Relaxed structures: BaH2Cu3V2O10

One point defect at a time was put into BaH2Cu3V2O10: Cu vacancy (2-fold site); V-on-Cu antisite (2-fold site). The perfect cell has 36 atoms. Its lattice was held, and the atoms relaxed.

BaH2Cu3V2O10 (C2/m), spin-polarized, not the ground state, relaxed in r2SCAN:
{"group": "C2/m", "cell": {"a": 10.155, "b": 5.938, "c": 7.873, "beta": 118.34}, "sites": [["Ba", "2a", 0, 0, 0], ["Cu", "2c", 0, 0, 0.5], ["Cu", "4f", 0.25, 0.25, 0.5], ["H", "4i", 0.237, 0.5, 0.2299], ["O", "4i", 0.1606, 0.5, 0.011], ["O", "4i", 0.2105, 0, 0.6239], ["O", "4i", 0.216, 0.5, 0.7041], ["O", "8j", 0.0294, 0.2551, 0.3178], ["V", "4i", 0.0795, 0.5, 0.7693]]}

BaH2Cu3V2O10 (C2/m), spin-polarized, not the ground state, relaxed in PBEsol:
{"group": "C2/m", "cell": {"a": 10.119, "b": 5.917, "c": 7.792, "beta": 118.29}, "sites": [["Ba", "2a", 0, 0, 0], ["Cu", "2c", 0, 0, 0.5], ["Cu", "4f", 0.25, 0.25, 0.5], ["H", "4i", 0.2346, 0.5, 0.2221], ["O", "4i", 0.163, 0.5, 0.0168], ["O", "4i", 0.2107, 0, 0.6238], ["O", "4i", 0.2174, 0.5, 0.7045], ["O", "8j", 0.0282, 0.2545, 0.3153], ["V", "4i", 0.0808, 0.5, 0.7716]]}

BaH2Cu3V2O10 (C2/m), spin-polarized, not the ground state, relaxed in r2SCAN+D3(BJ)-ATM:
{"group": "C2/m", "cell": {"a": 10.118, "b": 5.914, "c": 7.847, "beta": 118.17}, "sites": [["Ba", "2a", 0, 0, 0], ["Cu", "2c", 0, 0, 0.5], ["Cu", "4f", 0.25, 0.25, 0.5], ["H", "4i", 0.2369, 0.5, 0.2288], ["O", "4i", 0.1614, 0.5, 0.0117], ["O", "4i", 0.2107, 0, 0.6245], ["O", "4i", 0.2168, 0.5, 0.7032], ["O", "8j", 0.0288, 0.2547, 0.3174], ["V", "4i", 0.0802, 0.5, 0.7696]]}

A neutral Cu vacancy (2-fold site) in BaH2Cu3V2O10 (C2/m), 36-atom cell, spin-polarized, not the ground state, relaxed in r2SCAN:
{"group": "C2/m", "cell": {"a": 14.117, "b": 5.938, "c": 10.155, "beta": 100.95}, "sites": [["Ba", "4i", 0.2478, 0, 0.2623], ["Cu", "2a", 0, 0, 0], ["Cu", "8j", 0.0031, 0.2538, 0.7427], ["H", "4i", 0.1248, 0.5, 0.3795], ["H", "4i", 0.1352, 0, 0.8724], ["O", "4i", 0.0539, 0.5, 0.3582], ["O", "4i", 0.063, 0, 0.8517], ["O", "4i", 0.0785, 0, 0.3722], ["O", "4i", 0.0933, 0.5, 0.8744], ["O", "4i", 0.2476, 0.5, 0.4446], ["O", "4i", 0.2495, 0.5, 0.0856], ["O", "8j", 0.0883, 0.2582, 0.118], ["O", "8j", 0.1052, 0.2315, 0.6322], ["V", "4i", 0.1296, 0.5, 0.0479], ["V", "4i", 0.1333, 0, 0.548]]}

A neutral Cu vacancy (2-fold site) in BaH2Cu3V2O10 (C2/m), 36-atom cell, spin-polarized, not the ground state, relaxed in PBEsol (doubtful):
{"group": "C2/m", "cell": {"a": 13.991, "b": 5.917, "c": 10.119, "beta": 101.26}, "sites": [["Ba", "4i", 0.2458, 0, 0.2753], ["Cu", "2a", 0, 0, 0], ["Cu", "8j", 0.0053, 0.2498, 0.744], ["H", "4i", 0.125, 0.5, 0.3715], ["H", "4i", 0.1414, 0, 0.8591], ["O", "4i", 0.0505, 0.5, 0.3479], ["O", "4i", 0.0642, 0, 0.8479], ["O", "4i", 0.0907, 0, 0.3918], ["O", "4i", 0.1179, 0.5, 0.9035], ["O", "4i", 0.2399, 0.5, 0.4281], ["O", "4i", 0.2461, 0, 0.8669], ["O", "8j", 0.0818, 0.2497, 0.1261], ["O", "8j", 0.1038, 0.2381, 0.6398], ["V", "4i", 0.1337, 0.5, 0.0705], ["V", "4i", 0.138, 0, 0.5608]]}

A neutral Cu vacancy (2-fold site) in BaH2Cu3V2O10 (C2/m), 36-atom cell, spin-polarized, not the ground state, relaxed in r2SCAN+D3(BJ)-ATM:
{"group": "C2/m", "cell": {"a": 14.098, "b": 5.914, "c": 10.118, "beta": 101.08}, "sites": [["Ba", "4i", 0.2479, 0, 0.2617], ["Cu", "2a", 0, 0, 0], ["Cu", "8j", 0.003, 0.2544, 0.7423], ["H", "4i", 0.1257, 0.5, 0.3803], ["H", "4i", 0.1356, 0, 0.8732], ["O", "4i", 0.0546, 0.5, 0.3597], ["O", "4i", 0.0631, 0, 0.8518], ["O", "4i", 0.0785, 0, 0.3712], ["O", "4i", 0.0925, 0.5, 0.873], ["O", "4i", 0.2471, 0.5, 0.4437], ["O", "4i", 0.2499, 0, 0.9163], ["O", "8j", 0.0889, 0.2581, 0.118], ["O", "8j", 0.1048, 0.2326, 0.6312], ["V", "4i", 0.1299, 0.5, 0.047], ["V", "4i", 0.1335, 0, 0.5477]]}

A neutral V-on-Cu antisite (2-fold site) in BaH2Cu3V2O10 (C2/m), 36-atom cell, spin-polarized, not the ground state, relaxed in r2SCAN:
{"group": "C2/m", "cell": {"a": 14.117, "b": 5.938, "c": 10.155, "beta": 100.95}, "sites": [["Ba", "4i", 0.2488, 0.5, 0.7689], ["Cu", "2a", 0, 0, 0], ["Cu", "8j", 0.0051, 0.2541, 0.2482], ["H", "4i", 0.132, 0, 0.8752], ["H", "4i", 0.145, 0.5, 0.3661], ["O", "4i", 0.0597, 0, 0.8483], ["O", "4i", 0.0721, 0.5, 0.3547], ["O", "4i", 0.0931, 0.5, 0.8795], ["O", "4i", 0.1168, 0, 0.391], ["O", "4i", 0.244, 0, 0.9317], ["O", "4i", 0.2482, 0, 0.6282], ["O", "8j", 0.0811, 0.2543, 0.6087], ["O", "8j", 0.0956, 0.2547, 0.1167], ["V", "2d", 0, 0.5, 0.5], ["V", "4i", 0.1313, 0, 0.5579], ["V", "4i", 0.1349, 0.5, 0.0478]]}

A neutral V-on-Cu antisite (2-fold site) in BaH2Cu3V2O10 (C2/m), 36-atom cell, spin-polarized, not the ground state, relaxed in PBEsol:
{"group": "C2/m", "cell": {"a": 13.991, "b": 5.917, "c": 10.119, "beta": 101.26}, "sites": [["Ba", "4i", 0.2493, 0, 0.2256], ["Cu", "2a", 0, 0, 0], ["Cu", "8j", 0.0048, 0.259, 0.2483], ["H", "4i", 0.1334, 0, 0.8768], ["H", "4i", 0.1506, 0.5, 0.3703], ["O", "4i", 0.0583, 0, 0.8461], ["O", "4i", 0.0734, 0.5, 0.3604], ["O", "4i", 0.0931, 0.5, 0.8756], ["O", "4i", 0.1178, 0, 0.3877], ["O", "4i", 0.2409, 0, 0.9341], ["O", "4i", 0.2496, 0.5, 0.3716], ["O", "8j", 0.0811, 0.2592, 0.6016], ["O", "8j", 0.0975, 0.2559, 0.1159], ["V", "2d", 0, 0.5, 0.5], ["V", "4i", 0.1321, 0, 0.5546], ["V", "4i", 0.1362, 0.5, 0.0458]]}

A neutral V-on-Cu antisite (2-fold site) in BaH2Cu3V2O10 (C2/m), 36-atom cell, spin-polarized, not the ground state, relaxed in r2SCAN+D3(BJ)-ATM:
{"group": "C2/m", "cell": {"a": 14.098, "b": 5.914, "c": 10.118, "beta": 101.08}, "sites": [["Ba", "4i", 0.2484, 0.5, 0.768], ["Cu", "2a", 0, 0, 0], ["Cu", "8j", 0.0052, 0.2535, 0.2482], ["H", "4i", 0.1327, 0, 0.8762], ["H", "4i", 0.1453, 0.5, 0.3665], ["O", "4i", 0.0602, 0, 0.8488], ["O", "4i", 0.0722, 0.5, 0.3546], ["O", "4i", 0.093, 0.5, 0.8787], ["O", "4i", 0.116, 0, 0.3895], ["O", "4i", 0.2437, 0, 0.9315], ["O", "4i", 0.2487, 0, 0.6274], ["O", "8j", 0.0815, 0.2545, 0.6087], ["O", "8j", 0.0957, 0.2539, 0.1163], ["V", "2d", 0, 0.5, 0.5], ["V", "4i", 0.1314, 0, 0.5572], ["V", "4i", 0.1351, 0.5, 0.0475]]}
